Crystal record: In4AlP5 (R3m)

This crystal was derived from In4AlAs5 (R3m; itself made from InAs by substitution) by replacing As by P.

How was it computed?
Structure relaxed by PBE in the program VASP. Relaxed separately: the machine-learned potential PET-MAD-S 1.6.

Computing times, on virtual CPUs of a shared server
Method | k-points | One run
PBE (VASP) | 6×6×6 | 4.9 min on 1 CPU
PET-MAD-S 1.6 | n/a | under 1 s on 1 CPU
One run is the wall time to compute the 10-atom cell from scratch, at fixed geometry with those k-points, plus any analysis of its bands, orbitals and charges, which differs between methods.

The formation energy's elemental references include orthorhombic P.

Where are the atoms?
The crystal is trigonal (R3m). Its primitive cell in POSCAR format:
In4AlP5
1.0
-4.1475 0 0
2.0738 -3.5918 0
2.0738 1.1973 16.9429
Al P In
1 5 4
Direct
0.0998 0.0499 0.1497
0.0064 0.0032 0.0096
0.2034 0.6017 0.8051
0.4003 0.2002 0.6005
0.5972 0.7986 0.3958
0.7932 0.3966 0.1898
0.3046 0.6523 0.9568
0.5015 0.2508 0.7523
0.6984 0.8492 0.5476
0.8951 0.4476 0.3427

Al has 4 P at 2.37 to 2.49 Å; In has 4 P at 2.56 to 2.59 Å.

What does the calculation predict?
Band gap (eV): PBE gives 0.78
Formation energy (eV/atom): PBE gives −0.291, PET-MAD-S 1.6 gives −0.429
Volume per atom (Å³): PBE gives 25.24, PET-MAD-S 1.6 gives 24.64
Bulk modulus (GPa): PET-MAD-S 1.6 gives 67
Harmonic-mean electron mass (m_e): PBE gives 0.070
Harmonic-mean hole mass (m_e): PBE gives 0.16

In PBE the gap is direct; the valence edge is mainly P p; the conduction edge is mainly P s and In s.

What is known of its stability?
At 0 K, PET-MAD-S 1.6 finds no imaginary vibration in a supercell of 40 atoms.